Relaxed structures: Fe2TiGe

Superlattices of Fe2TiGe and Fe2TiSi were built with (001) interfaces. Each has n planes of Ge and then n of Si, and n was varied. Indices refer to the conventional cell of the ordered crystal (Fm-3m). Each stands free: its atoms and lattice relaxed, so the two kinds of layer share one in-plane lattice. The two pure crystals are given unstrained, in the same structure.

Fe2TiGe (Fm-3m), relaxed in HSE06 (VASP):
{"group": "Fm-3m", "cell": {"a": 5.714}, "sites": [["Fe", "8c", 0.25, 0.25, 0.25], ["Ge", "4b", 0, 0, 0.5], ["Ti", "4a", 0, 0, 0]]}

Fe2TiGe (Fm-3m), relaxed in PBEsol (VASP):
{"group": "Fm-3m", "cell": {"a": 5.712}, "sites": [["Fe", "8c", 0.25, 0.25, 0.25], ["Ge", "4b", 0, 0, 0.5], ["Ti", "4a", 0, 0, 0]]}

Fe4Ti2SiGe (P4/mmm), 1 + 1 superlattice, relaxed in PBEsol (VASP):
{"group": "P4/mmm", "cell": {"a": 4.008, "c": 5.673}, "sites": [["Fe", "4i", 0, 0.5, 0.2457], ["Ge", "1b", 0, 0, 0.5], ["Si", "1c", 0.5, 0.5, 0], ["Ti", "1a", 0, 0, 0], ["Ti", "1d", 0.5, 0.5, 0.5]]}

Fe4Ti2SiGe (P4/mmm), 1 + 1 superlattice, relaxed in r2SCAN (VASP):
{"group": "P4/mmm", "cell": {"a": 4.025, "c": 5.697}, "sites": [["Fe", "4i", 0, 0.5, 0.2457], ["Ge", "1b", 0, 0, 0.5], ["Si", "1c", 0.5, 0.5, 0], ["Ti", "1a", 0, 0, 0], ["Ti", "1d", 0.5, 0.5, 0.5]]}

Fe4Ti2SiGe (P4/nmm), 2 + 2 superlattice, relaxed in PBEsol (VASP):
{"group": "P4/nmm", "origin": 2, "cell": {"a": 4.008, "c": 11.346}, "sites": [["Fe", "2a", 0.25, 0.75, 0], ["Fe", "2b", 0.25, 0.75, 0.5], ["Fe", "4f", 0.25, 0.75, 0.2539], ["Ge", "2c", 0.25, 0.25, 0.1262], ["Si", "2c", 0.25, 0.25, 0.6238], ["Ti", "2c", 0.25, 0.25, 0.3768], ["Ti", "2c", 0.25, 0.25, 0.8732]]}

Fe4Ti2SiGe (P4/nmm), 2 + 2 superlattice, relaxed in r2SCAN (VASP):
{"group": "P4/nmm", "origin": 2, "cell": {"a": 4.025, "c": 11.394}, "sites": [["Fe", "2a", 0.25, 0.75, 0], ["Fe", "2b", 0.25, 0.75, 0.5], ["Fe", "4f", 0.25, 0.75, 0.2539], ["Ge", "2c", 0.25, 0.25, 0.1262], ["Si", "2c", 0.25, 0.25, 0.6238], ["Ti", "2c", 0.25, 0.25, 0.3768], ["Ti", "2c", 0.25, 0.25, 0.8732]]}

Fe4Ti2SiGe (P4/mmm), 3 + 3 superlattice, relaxed in HSE06 (VASP):
{"group": "P4/mmm", "cell": {"a": 4.006, "c": 17.015}, "sites": [["Fe", "4i", 0, 0.5, 0.0844], ["Fe", "4i", 0, 0.5, 0.2536], ["Fe", "4i", 0, 0.5, 0.4178], ["Ge", "1c", 0.5, 0.5, 0], ["Ge", "2g", 0, 0, 0.1685], ["Si", "1b", 0, 0, 0.5], ["Si", "2h", 0.5, 0.5, 0.3352], ["Ti", "1a", 0, 0, 0], ["Ti", "1d", 0.5, 0.5, 0.5], ["Ti", "2g", 0, 0, 0.3356], ["Ti", "2h", 0.5, 0.5, 0.169]]}

Fe4Ti2SiGe (P4/mmm), 3 + 3 superlattice, relaxed in PBEsol (VASP):
{"group": "P4/mmm", "cell": {"a": 4.008, "c": 17.017}, "sites": [["Fe", "4i", 0, 0.5, 0.0844], ["Fe", "4i", 0, 0.5, 0.2536], ["Fe", "4i", 0, 0.5, 0.4178], ["Ge", "1c", 0.5, 0.5, 0], ["Ge", "2g", 0, 0, 0.1685], ["Si", "1b", 0, 0, 0.5], ["Si", "2h", 0.5, 0.5, 0.3352], ["Ti", "1a", 0, 0, 0], ["Ti", "1d", 0.5, 0.5, 0.5], ["Ti", "2g", 0, 0, 0.3355], ["Ti", "2h", 0.5, 0.5, 0.1689]]}

Fe4Ti2SiGe (P4/mmm), 3 + 3 superlattice, relaxed in r2SCAN (VASP):
{"group": "P4/mmm", "cell": {"a": 4.025, "c": 17.091}, "sites": [["Fe", "4i", 0, 0.5, 0.0844], ["Fe", "4i", 0, 0.5, 0.2537], ["Fe", "4i", 0, 0.5, 0.4178], ["Ge", "1c", 0.5, 0.5, 0], ["Ge", "2g", 0, 0, 0.1685], ["Si", "1b", 0, 0, 0.5], ["Si", "2h", 0.5, 0.5, 0.3352], ["Ti", "1a", 0, 0, 0], ["Ti", "1d", 0.5, 0.5, 0.5], ["Ti", "2g", 0, 0, 0.3356], ["Ti", "2h", 0.5, 0.5, 0.1689]]}

Fe2TiSi (Fm-3m), relaxed in HSE06 (VASP):
{"group": "Fm-3m", "cell": {"a": 5.621}, "sites": [["Fe", "8c", 0.25, 0.25, 0.25], ["Si", "4b", 0, 0, 0.5], ["Ti", "4a", 0, 0, 0]]}
